Relaxed structures: TiVCrN3

In TiVCrN3, every Cr atom was replaced by Nb or Mo. Each began in the structure of TiVCrN3, and the atoms and the lattice relaxed within its symmetry.

TiVCrN3 (P3m1), spin-polarized, relaxed in LDA (VASP):
{"group": "P3m1", "cell": {"a": 2.909, "c": 6.932}, "sites": [["Cr", "1c", "2/3", "1/3", 0.331], ["N", "1a", 0, 0, 0.4904], ["N", "1b", "1/3", "2/3", 0.1713], ["N", "1c", "2/3", "1/3", 0.8387], ["Ti", "1b", "1/3", "2/3", 0.6646], ["V", "1a", 0, 0, 0.004]]}

TiVCrN3 (P3m1), spin-polarized, relaxed in SCAN (VASP) (doubtful):
{"group": "P3m1", "cell": {"a": 2.972, "c": 7.183}, "sites": [["Cr", "1c", "2/3", "1/3", 0.3349], ["N", "1a", 0, 0, 0.4974], ["N", "1b", "1/3", "2/3", 0.1697], ["N", "1c", "2/3", "1/3", 0.835], ["Ti", "1b", "1/3", "2/3", 0.6697], ["V", "1a", 0, 0, 0.9933]]}

TiVNbN3 (P3m1), unstable to distortion according to a learned potential, relaxed in PBEsol (GPAW):
{"group": "P3m1", "cell": {"a": 2.974, "c": 7.394}, "sites": [["N", "1a", 0, 0, 0.5127], ["N", "1b", "1/3", "2/3", 0.1509], ["N", "1c", "2/3", "1/3", 0.8371], ["Nb", "1c", "2/3", "1/3", 0.3319], ["Ti", "1b", "1/3", "2/3", 0.6752], ["V", "1a", 0, 0, 0.9922]]}

TiVNbN3 (P3m1), unstable to distortion according to a learned potential, relaxed in LDA (VASP):
{"group": "P3m1", "cell": {"a": 2.952, "c": 7.352}, "sites": [["N", "1a", 0, 0, 0.5142], ["N", "1b", "1/3", "2/3", 0.1485], ["N", "1c", "2/3", "1/3", 0.8379], ["Nb", "1c", "2/3", "1/3", 0.3317], ["Ti", "1b", "1/3", "2/3", 0.6763], ["V", "1a", 0, 0, 0.9913]]}

TiVNbN3 (P3m1), unstable to distortion according to a learned potential, relaxed in SCAN (VASP):
{"group": "P3m1", "cell": {"a": 2.982, "c": 7.474}, "sites": [["N", "1a", 0, 0, 0.5158], ["N", "1b", "1/3", "2/3", 0.1492], ["N", "1c", "2/3", "1/3", 0.837], ["Nb", "1c", "2/3", "1/3", 0.3321], ["Ti", "1b", "1/3", "2/3", 0.6759], ["V", "1a", 0, 0, 0.9899]]}

TiVMoN3 (P3m1), unstable to distortion according to a learned potential, relaxed in PBEsol (GPAW):
{"group": "P3m1", "cell": {"a": 2.924, "c": 7.47}, "sites": [["Mo", "1c", "2/3", "1/3", 0.3343], ["N", "1a", 0, 0, 0.5121], ["N", "1b", "1/3", "2/3", 0.1523], ["N", "1c", "2/3", "1/3", 0.8367], ["Ti", "1b", "1/3", "2/3", 0.6789], ["V", "1a", 0, 0, 0.9856]]}

TiVMoN3 (P3m1), unstable to distortion according to a learned potential, relaxed in LDA (VASP):
{"group": "P3m1", "cell": {"a": 2.901, "c": 7.425}, "sites": [["Mo", "1c", "2/3", "1/3", 0.334], ["N", "1a", 0, 0, 0.5129], ["N", "1b", "1/3", "2/3", 0.1505], ["N", "1c", "2/3", "1/3", 0.8376], ["Ti", "1b", "1/3", "2/3", 0.68], ["V", "1a", 0, 0, 0.985]]}

TiVMoN3 (P3m1), unstable to distortion according to a learned potential, relaxed in SCAN (VASP):
{"group": "P3m1", "cell": {"a": 2.931, "c": 7.541}, "sites": [["Mo", "1c", "2/3", "1/3", 0.3339], ["N", "1a", 0, 0, 0.5146], ["N", "1b", "1/3", "2/3", 0.1489], ["N", "1c", "2/3", "1/3", 0.8366], ["Ti", "1b", "1/3", "2/3", 0.6807], ["V", "1a", 0, 0, 0.9853]]}

TiVNbN3 (P3m1), held on the lattice of TiVCrN3, relaxed in PBEsol (GPAW):
{"group": "P3m1", "cell": {"a": 2.942, "c": 7.026}, "sites": [["N", "1a", 0, 0, 0.5121], ["N", "1b", "1/3", "2/3", 0.1496], ["N", "1c", "2/3", "1/3", 0.838], ["Nb", "1c", "2/3", "1/3", 0.3307], ["Ti", "1b", "1/3", "2/3", 0.6749], ["V", "1a", 0, 0, 0.9948]]}

TiVNbN3 (P3m1), held on the lattice of TiVCrN3, relaxed in LDA (VASP):
{"group": "P3m1", "cell": {"a": 2.909, "c": 6.933}, "sites": [["N", "1a", 0, 0, 0.5137], ["N", "1b", "1/3", "2/3", 0.1471], ["N", "1c", "2/3", "1/3", 0.8386], ["Nb", "1c", "2/3", "1/3", 0.3306], ["Ti", "1b", "1/3", "2/3", 0.6758], ["V", "1a", 0, 0, 0.9941]]}

TiVNbN3 (P3m1), held on the lattice of TiVCrN3, relaxed in SCAN (VASP):
{"group": "P3m1", "cell": {"a": 2.972, "c": 7.184}, "sites": [["N", "1a", 0, 0, 0.5138], ["N", "1b", "1/3", "2/3", 0.1485], ["N", "1c", "2/3", "1/3", 0.8374], ["Nb", "1c", "2/3", "1/3", 0.331], ["Ti", "1b", "1/3", "2/3", 0.675], ["V", "1a", 0, 0, 0.9943]]}
